Relaxed structures: Zr3Ti3GeSi2

Films of Zr3Ti3GeSi2 with (10-10) faces were cut to different thicknesses. Each has the bulk's composition, and bare surfaces. Indices refer to the conventional cell of the ordered crystal (P-62m). The in-plane lattice was held at the bulk's, and all atoms relaxed.

The (10-10) surface of Zr3Ti3GeSi2 (P-62m), 6.1 Å film, relaxed in r2SCAN:
9
Lattice="3.6955 0 0 0 7.0684 0 0 0 17.9592" pbc="T T F"
Zr 0 2.001 6.62
Si 1.848 0.029 7.038
Ti 1.848 4.439 7.339
Ti 1.848 1.803 8.98
Ge 0 3.591 8.98
Zr 0 6.408 8.98
Ti 1.848 4.439 10.62
Si 1.848 0.029 10.921
Zr 0 2.001 11.34

The (10-10) surface of Zr3Ti3GeSi2 (P-62m), 6.1 Å film, relaxed in PBEsol:
9
Lattice="3.654 0 0 0 7.0191 0 0 0 17.9592" pbc="T T F"
Zr 0 2.007 6.648
Si 1.827 0.025 7.047
Ti 1.827 4.413 7.354
Ti 1.827 1.777 8.98
Ge 0 3.558 8.98
Zr 0 6.342 8.98
Ti 1.827 4.413 10.605
Si 1.827 0.025 10.912
Zr 0 2.007 11.311

The (10-10) surface of Zr3Ti3GeSi2 (P-62m), 12.2 Å film, relaxed in r2SCAN:
18
Lattice="3.6955 0 0 0 7.0684 0 0 0 24.0378" pbc="T T F"
Zr 0 1.966 6.626
Si 1.848 0.015 7.042
Ti 1.848 4.443 7.325
Ge 0 3.578 8.911
Ti 1.848 1.778 8.984
Zr 0 6.417 8.966
Ti 1.848 4.429 10.518
Si 1.848 0.006 11.01
Zr 0 2.107 11.456
Zr 0 5.641 12.582
Si 1.848 3.54 13.028
Ti 1.848 0.895 13.52
Ge 0 0.044 15.127
Zr 0 2.883 15.072
Ti 1.848 5.312 15.054
Ti 1.848 0.909 16.713
Si 1.848 3.55 16.995
Zr 0 5.5 17.412

The (10-10) surface of Zr3Ti3GeSi2 (P-62m), 12.2 Å film, relaxed in PBEsol:
18
Lattice="3.654 0 0 0 7.0191 0 0 0 24.0378" pbc="T T F"
Zr 0 1.977 6.677
Si 1.827 0.015 7.067
Ti 1.827 4.417 7.366
Ge 0 3.55 8.946
Ti 1.827 1.757 9.001
Zr 0 6.361 8.98
Ti 1.827 4.4 10.54
Si 1.827 0.001 11.011
Zr 0 2.087 11.462
Zr 0 5.597 12.576
Si 1.827 3.511 13.027
Ti 1.827 0.891 13.498
Ti 1.827 5.266 15.036
Ge 0 0.04 15.091
Zr 0 2.852 15.057
Ti 1.827 0.908 16.671
Si 1.827 3.525 16.97
Zr 0 5.487 17.361

The (10-10) surface of Zr3Ti3GeSi2 (P-62m), 18.2 Å film, relaxed in r2SCAN:
27
Lattice="3.6955 0 0 0 7.0684 0 0 0 30.1165" pbc="T T F"
Zr 0 1.96 6.606
Si 1.848 0.013 7.021
Ti 1.848 4.44 7.31
Ge 0 3.578 8.893
Zr 0 6.419 8.946
Ti 1.848 1.778 8.96
Ti 1.848 4.426 10.497
Si 1.848 0.007 10.993
Zr 0 2.105 11.432
Zr 0 5.629 12.559
Si 1.848 3.535 13.023
Ti 1.848 0.901 13.506
Ge 0 0.002 15.058
Zr 0 2.887 15.058
Ti 1.848 5.279 15.058
Ti 1.848 0.901 16.611
Si 1.848 3.535 17.094
Zr 0 5.629 17.558
Zr 0 2.105 18.684
Si 1.848 0.007 19.124
Ti 1.848 4.426 19.619
Ti 1.848 1.778 21.156
Ge 0 3.578 21.223
Zr 0 6.419 21.171
Ti 1.848 4.44 22.806
Si 1.848 0.013 23.095
Zr 0 1.96 23.51

The (10-10) surface of Zr3Ti3GeSi2 (P-62m), 18.2 Å film, relaxed in PBEsol:
27
Lattice="3.654 0 0 0 7.0191 0 0 0 30.1165" pbc="T T F"
Zr 0 1.973 6.68
Si 1.827 0.014 7.07
Ti 1.827 4.415 7.374
Ti 1.827 1.758 9.001
Ge 0 3.55 8.951
Zr 0 6.363 8.983
Ti 1.827 4.4 10.539
Si 1.827 0.004 11.019
Zr 0 2.087 11.459
Zr 0 5.589 12.577
Si 1.827 3.508 13.038
Ti 1.827 0.897 13.51
Ge 0 0 15.058
Zr 0 2.864 15.058
Ti 1.827 5.232 15.058
Ti 1.827 0.897 16.607
Si 1.827 3.508 17.079
Zr 0 5.589 17.54
Zr 0 2.087 18.657
Si 1.827 0.004 19.098
Ti 1.827 4.4 19.578
Ti 1.827 1.758 21.115
Zr 0 6.363 21.134
Ge 0 3.55 21.166
Ti 1.827 4.415 22.742
Si 1.827 0.014 23.047
Zr 0 1.973 23.437
